Crystal record: Pb2CrReO6 (Fm-3m)

This crystal was derived from Sr2CrReO6 (Fm-3m) by replacing Sr by Pb.

Method
VASP relaxed the cell in PBEsol, with PBE PAW potentials (O, Cr_pv, Re, Pb_d), a 520 eV cutoff, Gaussian smearing of 0.1 eV. That geometry also served for r2SCAN (VASP). A copy was also relaxed with the machine-learned potential SevenNet-l3i5.

Computing times, on virtual CPUs of a shared server
Method | k-points | One run
PBEsol (VASP) | 7×7×7 | 2.2 min on 2 CPUs
r2SCAN (VASP) | 7×7×7 | 3.9 min on 2 CPUs
SevenNet-l3i5 | n/a | 1.2 s on 1 CPU
One run is the wall time to compute the 10-atom cell from scratch, at fixed geometry with those k-points, plus any analysis of its bands, orbitals and charges, which differs between methods.

A machine-learned potential finds that this structure, once disturbed, distorts and gains at least 9 meV per atom. The density of states is a broadened average over interpolated bands, and can be 20% or more from the value at the Fermi level itself. PBEsol often misses the gap of magnetic compounds like this one. The spins were started parallel, and another order may lie lower.

Structure
The crystal is cubic (Fm-3m). Its primitive cell in extended XYZ format, in Å:
10
Lattice="0 3.1938 4.5168 -2.766 -1.5969 4.5168 2.766 -1.5969 4.5168" pbc="T T T"
O 0 1.592 5.65
O 0 -1.592 7.901
O -1.378 -0.796 5.65
O 1.378 0.796 7.901
O 1.378 -0.796 5.65
O -1.378 0.796 7.901
Cr 0 0 6.775
Pb 0 0 3.388
Pb 0 0 10.163
Re 0 0 0

Properties
Spin moment per atom (μB): r2SCAN gives 0.34
Volume per atom (Å³): SevenNet-l3i5 gives 12.71
Bulk modulus (GPa): SevenNet-l3i5 gives 134
Density of states at E_F (states/eV per atom): r2SCAN gives 0.63

Stability
At 0 K, SevenNet-l3i5 finds it unstable, with imaginary vibration at the zone centre (down to 115i cm⁻¹).